Relaxed structures: LaRh6Si3Sb

One point defect at a time was put into LaRh6Si3Sb: Si vacancy; Rh vacancy (4-fold site). The perfect cell has 33 atoms. Its lattice was held, and the atoms relaxed.

LaRh6Si3Sb (P-6m2), relaxed in r2SCAN:
{"group": "P-6m2", "cell": {"a": 7.207, "c": 3.86}, "sites": [["La", "1a", 0, 0, 0], ["Rh", "3j", 0.5391, 0.0782, 0], ["Rh", "3k", 0.1914, 0.3827, 0.5], ["Sb", "1c", "1/3", "2/3", 0], ["Si", "3k", 0.4061, 0.203, 0.5]]}

LaRh6Si3Sb (P-6m2), relaxed in PBEsol:
{"group": "P-6m2", "cell": {"a": 7.174, "c": 3.833}, "sites": [["La", "1a", 0, 0, 0], ["Rh", "3j", 0.5392, 0.0784, 0], ["Rh", "3k", 0.1913, 0.3826, 0.5], ["Sb", "1c", "1/3", "2/3", 0], ["Si", "3k", 0.4043, 0.2021, 0.5]]}

A neutral Si vacancy in LaRh6Si3Sb (P-6m2), 33-atom cell, relaxed in r2SCAN:
32
Lattice="7.2069 0 3.8597 -3.6035 6.2414 3.8597 -3.6035 -6.2414 3.8597" pbc="T T T"
Rh 2.21 2.846 3.827
Rh -1.36 -3.337 3.893
Sb -3.613 -2.112 3.876
Sb 3.586 -2.07 3.86
La 0.03 -0.018 3.86
Rh -3.596 0.466 3.864
Rh -2.202 2.882 3.855
Rh 3.541 0.469 3.969
Rh -1.504 5.1 5.739
Si -1.27 -4.979 5.774
Rh -3.58 -3.882 5.798
Rh 3.71 -3.849 5.783
Si 0.074 -2.652 5.805
Rh -5.163 -1.18 5.79
Rh -2.032 -1.2 5.781
Rh 2.038 -1.248 5.84
Rh 5.163 -1.184 5.797
Si 2.187 1.23 5.827
Si -4.99 1.261 5.781
Si -2.231 1.294 5.774
Si 4.971 1.285 5.805
Rh 0.003 2.362 5.783
Si -3.576 3.732 5.752
Si 3.62 3.691 5.798
Rh 1.585 4.952 5.796
La 3.445 -6.12 7.643
Rh -3.643 0.502 7.621
Rh -2.239 2.941 7.61
Sb -3.581 -2.056 7.703
Rh 2.233 2.871 7.719
Rh 1.348 -3.337 7.817
La -0.184 0.077 7.796

A neutral Si vacancy in LaRh6Si3Sb (P-6m2), 33-atom cell, relaxed in PBEsol:
32
Lattice="7.1738 0 3.8331 -3.5869 6.2127 3.8331 -3.5869 -6.2127 3.8331" pbc="T T T"
Sb -3.596 -2.101 3.848
Sb 3.569 -2.061 3.833
La 0.032 -0.019 3.833
Rh -3.581 0.467 3.839
Rh 2.203 2.838 3.814
Rh -2.195 2.868 3.827
Rh -1.357 -3.326 3.852
Rh 3.536 0.47 3.924
Si -1.27 -4.959 5.737
Rh 3.656 -3.839 5.742
Rh -5.14 -1.174 5.75
Rh -2.018 -1.199 5.74
Si -4.982 1.256 5.743
Si -2.206 1.277 5.737
Rh 0.001 2.357 5.743
Si -3.564 3.721 5.717
Rh -1.506 5.069 5.703
Rh -3.557 -3.866 5.759
Si 0.073 -2.634 5.763
Rh 2.031 -1.23 5.797
Rh 5.133 -1.179 5.756
Si 2.169 1.226 5.782
Si 4.965 1.272 5.763
Si 3.595 3.687 5.757
Rh 1.566 4.966 5.757
La 3.449 -6.103 7.597
Rh -3.617 0.497 7.583
Rh -2.226 2.916 7.575
Rh 1.348 -3.329 7.749
Sb -3.565 -2.048 7.651
La -0.164 0.065 7.736
Rh 2.218 2.861 7.666

A neutral Rh vacancy (4-fold site) in LaRh6Si3Sb (P-6m2), 33-atom cell, relaxed in r2SCAN:
32
Lattice="7.2069 0 3.8597 -3.6035 6.2414 3.8597 -3.6035 -6.2414 3.8597" pbc="T T T"
Rh -2.242 2.875 3.835
La -3.566 6.181 3.844
Rh -1.387 -3.325 3.896
Rh 1.385 -3.345 3.864
La 0.005 -0.003 3.86
Rh -3.611 0.505 3.885
Rh 3.589 0.473 3.856
Sb -3.68 -2.035 3.967
Rh 1.546 5.035 5.744
Si -1.396 -4.981 5.78
Si 1.443 -4.994 5.79
Rh -3.601 -3.878 5.769
Rh 3.619 -3.857 5.835
Si 0.012 -2.542 5.799
Rh -2.045 -1.184 5.81
Rh 2.082 -1.208 5.822
Rh 5.113 -1.199 5.82
Si 2.173 1.248 5.779
Si 5.045 1.239 5.78
Si -2.154 1.253 5.799
Si -4.933 1.424 5.816
Rh -0.009 2.413 5.759
Si 3.507 3.56 5.764
Si -3.597 3.736 5.8
Rh -1.517 5.042 5.757
Sb -3.681 -2.037 7.612
Rh -1.417 -3.377 7.683
Rh 1.354 -3.386 7.724
La 0.072 -0.002 7.735
Rh -3.597 0.52 7.715
Rh 2.212 2.884 7.719
Sb 0.003 4.159 7.719

A neutral Rh vacancy (4-fold site) in LaRh6Si3Sb (P-6m2), 33-atom cell, relaxed in PBEsol:
32
Lattice="7.1738 0 3.8331 -3.5869 6.2127 3.8331 -3.5869 -6.2127 3.8331" pbc="T T T"
Rh 1.379 -3.329 3.837
La 0.008 -0.005 3.833
Rh 3.573 0.47 3.829
Rh -2.232 2.859 3.813
La -3.559 6.152 3.822
Rh -1.382 -3.312 3.868
Rh -3.592 0.504 3.853
Sb -3.671 -2.022 3.954
Si -1.398 -4.966 5.74
Si 1.446 -4.976 5.75
Rh -3.585 -3.87 5.731
Si 2.155 1.242 5.738
Si 5.025 1.223 5.743
Rh -0.006 2.409 5.712
Si 3.509 3.573 5.724
Rh -1.509 5.017 5.719
Rh 1.535 5.01 5.698
Rh 3.603 -3.835 5.801
Si 0.015 -2.519 5.759
Rh -2.027 -1.173 5.768
Rh 2.075 -1.202 5.78
Rh 5.085 -1.199 5.788
Si -2.134 1.249 5.756
Si -4.927 1.387 5.775
Si -3.585 3.726 5.762
Sb -3.671 -2.022 7.545
Rh -1.41 -3.36 7.631
Rh 1.348 -3.376 7.67
La 0.067 0.006 7.677
Rh -3.576 0.52 7.663
Rh 2.205 2.869 7.666
Sb 0.007 4.138 7.666
